Crystal record: B4PAsSb2 (Pmm2)

B4PAsSb2 was built from In4PAsSb2 (Pmm2; itself made from InSb by substitution) by replacing In by B.

Our DFT code relaxed the cell in r2SCAN, with our DFT code's soft PAW datasets, plane waves to 500 eV, Gaussian smearing of 0.02 eV. That geometry also served for the hybrid HSE06 (our DFT code).

Computing times, on virtual CPUs of a shared AMD EPYC server
Method | k-points | One run
r2SCAN (our DFT code) | 7×7×3 | 38 s on 1 CPU
LAK (VASP) | 7×7×3 | not given
mTASK (VASP) | 7×7×3 | not given
HSE06 (our DFT code) | 4×4×2 | 59 s on 1 CPU
HSEsol (VASP) | 4×4×2 | not given
One run is the wall time to compute the 8-atom cell from scratch, at fixed geometry with those k-points, plus any analysis of its bands, orbitals and charges, which differs between methods.

Spin-orbit coupling is left out of the properties listed below, though the crystal holds Sb. The formation energy's elemental references include orthorhombic P. For the thermal conductivity, force constants were fitted to randomly displaced supercells, with k-meshes of their own, for the phonons' Boltzmann equation with three-phonon, four-phonon and isotope scattering. The crystal is perfect, ordered and at its 0 K volume, and conduction and scattering by electrons are left out. With r2SCAN or PBEsol, half of about 90 measured crystals came within a fifth and nine in ten within a factor of 2, not counting the softest and most anharmonic, for which no value is given. A random alloy can conduct several times less than an ordered one, and tens of times less if its masses differ widely. A learned potential lacks long-range dipole forces, and is typically 10 to 25% from DFT.

The crystal is orthorhombic (Pmm2). Its primitive cell in POSCAR format:
B4PAsSb2
1.0
3.4992 0 0
0 3.502 0
0 0 9.9571
P As B Sb
1 1 4 2
Direct
0.5 0 0.3838
0 0.5 0.6118
0 0 0.0022
0.5 0.5 0.2772
0 0 0.4925
0.5 0.5 0.7284
0.5 0 0.8662
0 0.5 0.1379

At 0 K, r2SCAN finds no imaginary vibration at the zone centre. In r2SCAN it is unstable against its elements.

Property | Method and value
Band gap (eV) | r2SCAN gives 0.37, HSE06 gives 0.91
Formation energy (eV/atom) | r2SCAN gives 0.115
Volume per atom (Å³) | r2SCAN gives 15.25
Mean lattice thermal conductivity at 300 K (W/(m K)) | r2SCAN gives 149.3

In r2SCAN the gap is nearly direct; the valence edge is mainly B p and Sb p; the conduction edge is mainly P p, B s and B p.